Relaxed structures: Na2InScF6

In Na2InScF6, every In atom was replaced by Li, Ag or Au. Each began in the structure of Na2InScF6, and the atoms and the lattice relaxed within its symmetry.

Na2LiScF6 (Fm-3m), unstable to distortion according to a learned potential, relaxed in PBEsol (Quantum ESPRESSO):
{"group": "Fm-3m", "cell": {"a": 7.91}, "sites": [["F", "24e", 0, 0, 0.2488], ["Li", "4a", 0, 0, 0], ["Na", "8c", 0.25, 0.25, 0.25], ["Sc", "4b", 0, 0, 0.5]]}

Na2AgScF6 (Fm-3m), unstable to distortion according to a learned potential, relaxed in PBEsol (Quantum ESPRESSO):
{"group": "Fm-3m", "cell": {"a": 8.65}, "sites": [["Ag", "4a", 0, 0, 0], ["F", "24e", 0, 0, 0.2699], ["Na", "8c", 0.25, 0.25, 0.25], ["Sc", "4b", 0, 0, 0.5]]}
